Relaxed structures: AuCu2

In AuCu2, every Au atom was replaced by In, Pt or Hg. Each began in the structure of AuCu2, and the atoms and the lattice relaxed within its symmetry.

InCu2 (P-3m1), unstable to distortion according to a learned potential, relaxed in PBE (VASP):
{"group": "P-3m1", "cell": {"a": 2.993, "c": 6.314}, "sites": [["Cu", "2d", "1/3", "2/3", 0.3542], ["In", "1a", 0, 0, 0]]}

HgCu2 (P-3m1), unstable to distortion according to a learned potential, relaxed in PBE (VASP):
{"group": "P-3m1", "cell": {"a": 2.948, "c": 6.356}, "sites": [["Cu", "2d", "1/3", "2/3", 0.3561], ["Hg", "1a", 0, 0, 0]]}

PtCu2 (P-3m1), held on the lattice of AuCu2, relaxed in PBE (VASP):
{"group": "P-3m1", "cell": {"a": 2.782, "c": 6.429}, "sites": [["Cu", "2d", "1/3", "2/3", 0.3426], ["Pt", "1a", 0, 0, 0]]}
